Relaxed structures: HfCoAl

Films of HfCoAl with (10-10) faces were cut to different thicknesses. Each has the bulk's composition, and bare surfaces. Indices refer to the conventional cell of the ordered crystal (P-62m). The in-plane lattice was held at the bulk's, and all atoms relaxed.

HfCoAl (P-62m), relaxed in PBEsol:
{"group": "P-62m", "cell": {"a": 6.77, "c": 3.395}, "sites": [["Al", "3g", 0, 0.2504, 0.5], ["Co", "1a", 0, 0, 0], ["Co", "2d", "1/3", "2/3", 0.5], ["Hf", "3f", 0, 0.5889, 0]]}

HfCoAl (P-62m), relaxed in r2SCAN+rVV10:
{"group": "P-62m", "cell": {"a": 6.814, "c": 3.369}, "sites": [["Al", "3g", 0, 0.2503, 0.5], ["Co", "1a", 0, 0, 0], ["Co", "2d", "1/3", "2/3", 0.5], ["Hf", "3f", 0, 0.589, 0]]}

The (10-10) surface of HfCoAl (P-62m), 5.9 Å film, relaxed in r2SCAN:
9
Lattice="6.8288 0 0 0 3.3794 0 0 0 17.83" pbc="T T F"
Hf 1.915 0 6.697
Co 0.08 1.69 7.067
Al 4.36 1.69 7.459
Co 3.274 0 8.915
Hf 6.252 0 8.915
Al 1.665 1.69 8.915
Al 4.36 1.69 10.371
Co 0.08 1.69 10.763
Hf 1.915 0 11.133

The (10-10) surface of HfCoAl (P-62m), 5.9 Å film, relaxed in PBEsol:
9
Lattice="6.7702 0 0 0 3.3956 0 0 0 17.83" pbc="T T F"
Hf 1.886 0 6.709
Co 0.078 1.698 7.083
Al 4.326 1.698 7.455
Co 3.25 0 8.915
Hf 6.207 0 8.915
Al 1.659 1.698 8.915
Al 4.326 1.698 10.375
Co 0.078 1.698 10.747
Hf 1.886 0 11.121

The (10-10) surface of HfCoAl (P-62m), 5.9 Å film, relaxed in r2SCAN+rVV10:
9
Lattice="6.813 0 0 0 3.3694 0 0 0 17.83" pbc="T T F"
Hf 1.911 0 6.695
Co 0.078 1.685 7.068
Al 4.35 1.685 7.454
Co 3.27 0 8.915
Hf 6.237 0 8.915
Al 1.662 1.685 8.915
Al 4.35 1.685 10.376
Co 0.078 1.685 10.762
Hf 1.911 0 11.135

The (10-10) surface of HfCoAl (P-62m), 11.8 Å film, relaxed in r2SCAN:
18
Lattice="6.8288 0 0 0 3.3794 0 0 0 23.7269" pbc="T T F"
Hf 1.938 0 6.709
Co 0.098 1.69 7.075
Al 4.406 1.69 7.28
Co 3.383 0 8.798
Hf 6.221 0 8.896
Al 1.694 1.69 9.009
Al 4.22 1.69 10.349
Co 6.8 1.69 10.878
Hf 1.97 0 11.38
Hf 5.384 0 12.347
Co 3.385 1.69 12.849
Al 0.805 1.69 13.378
Al 5.108 1.69 14.717
Hf 2.806 0 14.831
Co 6.798 0 14.929
Al 0.992 1.69 16.447
Co 3.513 1.69 16.652
Hf 5.353 0 17.018

The (10-10) surface of HfCoAl (P-62m), 11.8 Å film, relaxed in PBEsol:
18
Lattice="6.7702 0 0 0 3.3956 0 0 0 23.7269" pbc="T T F"
Hf 1.906 0 6.752
Co 0.097 1.698 7.121
Al 4.367 1.698 7.303
Co 3.36 0 8.825
Hf 6.172 0 8.923
Al 1.683 1.698 9.034
Al 4.189 1.698 10.366
Co 6.737 1.698 10.889
Hf 1.955 0 11.381
Hf 5.341 0 12.346
Co 3.352 1.698 12.838
Al 0.803 1.698 13.361
Al 5.068 1.698 14.692
Hf 2.787 0 14.804
Co 6.745 0 14.902
Al 0.982 1.698 16.423
Co 3.482 1.698 16.606
Hf 5.291 0 16.975

The (10-10) surface of HfCoAl (P-62m), 11.8 Å film, relaxed in r2SCAN+rVV10:
18
Lattice="6.813 0 0 0 3.3694 0 0 0 23.7269" pbc="T T F"
Hf 1.934 0 6.714
Co 0.097 1.685 7.082
Al 4.397 1.685 7.274
Co 3.38 0 8.803
Hf 6.204 0 8.902
Al 1.69 1.685 9.015
Al 4.209 1.685 10.354
Co 6.783 1.685 10.88
Hf 1.964 0 11.382
Hf 5.371 0 12.345
Co 3.377 1.685 12.846
Al 0.802 1.685 13.373
Al 5.097 1.685 14.712
Hf 2.798 0 14.825
Co 6.786 0 14.924
Al 0.991 1.685 16.453
Co 3.503 1.685 16.645
Hf 5.34 0 17.012

The (10-10) surface of HfCoAl (P-62m), 17.7 Å film, relaxed in r2SCAN:
27
Lattice="6.8288 0 0 0 3.3794 0 0 0 29.6238" pbc="T T F"
Hf 1.944 0 6.707
Co 0.11 1.69 7.072
Al 4.42 1.69 7.289
Co 3.396 0 8.789
Hf 6.239 0 8.893
Al 1.709 1.69 9.007
Al 4.245 1.69 10.35
Co 6.813 1.69 10.876
Hf 1.987 0 11.374
Hf 5.395 0 12.381
Co 3.388 1.69 12.847
Al 0.818 1.69 13.344
Hf 2.782 0 14.812
Co 6.797 0 14.812
Al 5.097 1.69 14.812
Al 0.818 1.69 16.28
Co 3.388 1.69 16.777
Hf 5.395 0 17.243
Hf 1.987 0 18.25
Co 6.813 1.69 18.748
Al 4.245 1.69 19.274
Al 1.709 1.69 20.617
Hf 6.239 0 20.731
Co 3.396 0 20.835
Al 4.42 1.69 22.335
Co 0.11 1.69 22.551
Hf 1.944 0 22.916

The (10-10) surface of HfCoAl (P-62m), 17.7 Å film, relaxed in PBEsol:
27
Lattice="6.7702 0 0 0 3.3956 0 0 0 29.6238" pbc="T T F"
Hf 1.914 0 6.775
Co 0.11 1.698 7.142
Al 4.383 1.698 7.334
Co 3.375 0 8.841
Hf 6.191 0 8.944
Al 1.699 1.698 9.057
Al 4.214 1.698 10.391
Co 6.751 1.698 10.911
Hf 1.972 0 11.402
Hf 5.348 0 12.405
Co 3.356 1.698 12.862
Al 0.811 1.698 13.353
Hf 2.756 0 14.812
Co 6.734 0 14.812
Al 5.047 1.698 14.812
Al 0.811 1.698 16.27
Co 3.356 1.698 16.762
Hf 5.348 0 17.219
Hf 1.972 0 18.221
Co 6.751 1.698 18.713
Al 4.214 1.698 19.233
Al 1.699 1.698 20.566
Hf 6.191 0 20.68
Co 3.375 0 20.783
Al 4.383 1.698 22.29
Co 0.11 1.698 22.481
Hf 1.914 0 22.849

The (10-10) surface of HfCoAl (P-62m), 17.7 Å film, relaxed in r2SCAN+rVV10:
27
Lattice="6.813 0 0 0 3.3694 0 0 0 29.6238" pbc="T T F"
Hf 1.939 0 6.719
Co 0.108 1.685 7.086
Al 4.41 1.685 7.29
Co 3.392 0 8.801
Hf 6.223 0 8.906
Al 1.705 1.685 9.018
Al 4.235 1.685 10.361
Co 6.796 1.685 10.885
Hf 1.983 0 11.381
Hf 5.382 0 12.386
Co 3.381 1.685 12.851
Al 0.817 1.685 13.346
Hf 2.777 0 14.812
Co 6.78 0 14.812
Al 5.084 1.685 14.812
Al 0.817 1.685 16.278
Co 3.381 1.685 16.773
Hf 5.382 0 17.238
Hf 1.983 0 18.243
Co 6.796 1.685 18.739
Al 4.235 1.685 19.263
Al 1.705 1.685 20.606
Hf 6.223 0 20.717
Co 3.392 0 20.823
Al 4.41 1.685 22.333
Co 0.108 1.685 22.538
Hf 1.939 0 22.905
